Relaxed structures: ZrC

In ZrC, every Zr atom was replaced by Ti, Nb or Ta. Each began in the structure of ZrC, and the atoms and the lattice relaxed within its symmetry.

NbC (Fm-3m), held on the lattice of ZrC, relaxed in r2SCAN (VASP):
{"group": "Fm-3m", "cell": {"a": 4.713}, "sites": [["C", "4b", 0, 0, 0.5], ["Nb", "4a", 0, 0, 0]]}

NbC (Fm-3m), held on the lattice of ZrC, relaxed in LDA (Quantum ESPRESSO):
{"group": "Fm-3m", "cell": {"a": 4.642}, "sites": [["C", "4b", 0, 0, 0.5], ["Nb", "4a", 0, 0, 0]]}
